Relaxed structures: H2CdSiO4

In H2CdSiO4, every Cd atom was replaced by Cu, Zn or Hg. Each began in the structure of H2CdSiO4, and the atoms and the lattice relaxed within its symmetry.

H2ZnSiO4 (Pm), held on the lattice of H2CdSiO4, relaxed in PBEsol (VASP):
{"group": "Pm", "cell": {"a": 4.515, "b": 2.888, "c": 5.04, "beta": 92.39}, "sites": [["H", "1a", 0.8277, 0, 0.5142], ["H", "1b", 0.1842, 0.5, 0.0322], ["O", "1a", 0.0323, 0, 0.6095], ["O", "1a", 0.4856, 0, 0.377], ["O", "1b", 0.0359, 0.5, 0.1794], ["O", "1b", 0.4619, 0.5, 0.812], ["Si", "1b", 0.2779, 0.5, 0.5], ["Zn", "1a", 0.6946, 0, 0.0116]]}
